Relaxed structures: MgAg5Zn

One point defect at a time was put into MgAg5Zn: Ag-on-Mg antisite; Mg interstitial. The perfect cell has 28 atoms. Its lattice was held, and the atoms relaxed.

MgAg5Zn (P4/mmm), relaxed in N12 (VASP):
{"group": "P4/mmm", "cell": {"a": 4.143, "c": 7.264}, "sites": [["Ag", "1c", 0.5, 0.5, 0], ["Ag", "4i", 0, 0.5, 0.2807], ["Mg", "1a", 0, 0, 0], ["Zn", "1d", 0.5, 0.5, 0.5]]}

A neutral Ag-on-Mg antisite in MgAg5Zn (P4/mmm), 28-atom cell, relaxed in r2SCAN (our DFT code):
{"group": "I4/mmm", "cell": {"a": 8.29, "c": 14.585}, "sites": [["Ag", "2a", 0, 0, 0], ["Ag", "8h", 0.2498, 0.2498, 0.5], ["Ag", "16n", 0, 0.2502, 0.1403], ["Ag", "16n", 0, 0.2503, 0.3596], ["Mg", "2b", 0, 0, 0.5], ["Mg", "4c", 0, 0.5, 0], ["Zn", "8f", 0.25, 0.25, 0.25]]}

A neutral Ag-on-Mg antisite in MgAg5Zn (P4/mmm), 28-atom cell, relaxed in PBEsol (our DFT code):
{"group": "I4/mmm", "cell": {"a": 8.215, "c": 14.432}, "sites": [["Ag", "2a", 0, 0, 0], ["Ag", "8h", 0.2499, 0.2499, 0], ["Ag", "16n", 0, 0.2495, 0.1401], ["Ag", "16n", 0, 0.2503, 0.3597], ["Mg", "2b", 0, 0, 0.5], ["Mg", "4c", 0, 0.5, 0], ["Zn", "8f", 0.25, 0.25, 0.25]]}

A neutral Ag-on-Mg antisite in MgAg5Zn (P4/mmm), 28-atom cell, relaxed in N12 (VASP):
{"group": "I4/mmm", "cell": {"a": 8.286, "c": 14.528}, "sites": [["Ag", "2a", 0, 0, 0], ["Ag", "8h", 0.2499, 0.2499, 0.5], ["Ag", "16n", 0, 0.2498, 0.1403], ["Ag", "16n", 0, 0.2503, 0.3597], ["Mg", "2b", 0, 0, 0.5], ["Mg", "4c", 0, 0.5, 0], ["Zn", "8f", 0.25, 0.25, 0.25]]}

A neutral Mg interstitial in MgAg5Zn (P4/mmm), 28-atom cell, relaxed in r2SCAN (our DFT code):
{"group": "I4/mmm", "cell": {"a": 8.29, "c": 14.585}, "sites": [["Ag", "8f", 0.25, 0.25, 0.25], ["Ag", "16n", 0, 0.2438, 0.1103], ["Ag", "16n", 0, 0.2659, 0.3875], ["Mg", "2b", 0, 0, 0.5], ["Mg", "4d", 0, 0.5, 0.25], ["Mg", "4e", 0, 0, 0.257], ["Zn", "8h", 0.2491, 0.2491, 0.5]]}

A neutral Mg interstitial in MgAg5Zn (P4/mmm), 28-atom cell, relaxed in PBEsol (our DFT code):
{"group": "I4/mmm", "cell": {"a": 8.215, "c": 14.432}, "sites": [["Ag", "8f", 0.25, 0.25, 0.25], ["Ag", "16n", 0, 0.2438, 0.3896], ["Ag", "16n", 0, 0.266, 0.1125], ["Mg", "2a", 0, 0, 0], ["Mg", "4d", 0, 0.5, 0.25], ["Mg", "4e", 0, 0, 0.2437], ["Zn", "8h", 0.2494, 0.2494, 0]]}

A neutral Mg interstitial in MgAg5Zn (P4/mmm), 28-atom cell, relaxed in N12 (VASP):
{"group": "I4/mmm", "cell": {"a": 8.286, "c": 14.528}, "sites": [["Ag", "8f", 0.25, 0.25, 0.25], ["Ag", "16n", 0, 0.2432, 0.3904], ["Ag", "16n", 0, 0.2671, 0.1131], ["Mg", "2a", 0, 0, 0], ["Mg", "4d", 0, 0.5, 0.25], ["Mg", "4e", 0, 0, 0.2434], ["Zn", "8h", 0.2471, 0.2471, 0]]}
